InGaAl2AsPSb2 (P1)

This crystal was derived from InAlPSb (P2221; itself made from AlP by substitution) by replacing 50% of the In by Ga in an ordered pattern, then replacing 50% of the P by As in an ordered pattern.

Structure relaxed by HSE06 in our DFT code. Relaxed separately: r2SCAN (our DFT code) and the machine-learned potential MACE-MPA-0.

Computing times, on virtual CPUs of a shared AMD EPYC server
Method | k-points | One run
HSE06 (our DFT code) | 5×4×4 | 2.3 min on 2 CPUs
r2SCAN (our DFT code) | 5×4×4 | 87 s on 1 CPU
SCAN+rVV10 (VASP) | 5×4×4 | not given
r2SCANh (our DFT code) | 3×3×3 | 2.1 min on 1 CPU
MACE-MPA-0 | n/a | under 1 s on 1 CPU
One run is the wall time to compute the 8-atom cell from scratch, at fixed geometry with those k-points, plus any analysis of its bands, orbitals and charges, which differs between methods. Semilocal runs correct the energies, forces and stresses of r2SCANh (our DFT code) for a coarse k-mesh, and a single run's time leaves them out.

Spin-orbit coupling is left out of the properties listed below, though the crystal holds Sb. The formation energy's elemental references include orthorhombic P.

Band gap (eV): HSE06 gives 0.93, r2SCAN gives 0.64
Formation energy (eV/atom): HSE06 gives −0.342, r2SCAN gives −0.342, MACE-MPA-0 gives −0.247
Volume per atom (Å³): HSE06 gives 26.54, r2SCAN gives 26.56, MACE-MPA-0 gives 27.12
Bulk modulus (GPa): MACE-MPA-0 gives 57

In HSE06 the gap is direct. LDA in the program Quantum ESPRESSO disagrees on the band gap, giving 0.18 eV. PBEsol in our DFT code disagrees on the band gap, giving 0.27 eV. MS2 in the program VASP has no result, as its relaxation didn't settle in 14 steps.

At 0 K, HSE06 finds no imaginary vibration at the zone centre.

Triclinic, P1 (No. 1), with a = 5.948 Å, b = 5.968 Å, c = 5.982 Å, α = 89.9°, β = 89.9°, γ = 89.7°
Al (0.005, 0.244, 0.276), (0.005, 0.755, 0.724)
As (0.759, 0.510, 0.492)
P (0.242, 0.990, 0.492)
Ga (0.495, 0.754, 0.267)
In (0.495, 0.246, 0.730)
Sb (0.761, 0.992, 0.010), (0.238, 0.508, 0.010)